Relaxed structures: SiO2

The crystal structure of SiO2 was changed from P6422 to P41212, P6222 or rutile. The composition was held, and the atoms and the lattice relaxed within each structure's symmetry.

SiO2 (P6422), unstable to distortion according to a learned potential, relaxed in LDA (ABINIT):
{"group": "P6_422", "cell": {"a": 5.026, "c": 5.512}, "sites": [["O", "6j", 0.2081, 0.4163, 0.5], ["Si", "3c", 0, 0.5, "1/3"]]}

SiO2 (P6222), unstable to distortion according to a learned potential, relaxed in LDA (ABINIT):
{"group": "P6_222", "cell": {"a": 5.026, "c": 5.512}, "sites": [["O", "6j", 0.2081, 0.4163, 0.5], ["Si", "3c", 0, 0.5, "2/3"]]}

SiO2 (P42/mnm), relaxed in LDA (ABINIT):
{"group": "P4_2/mnm", "cell": {"a": 4.146, "c": 2.656}, "sites": [["O", "4f", 0.1944, 0.8056, 0.5], ["Si", "2a", 0, 0, 0]]}
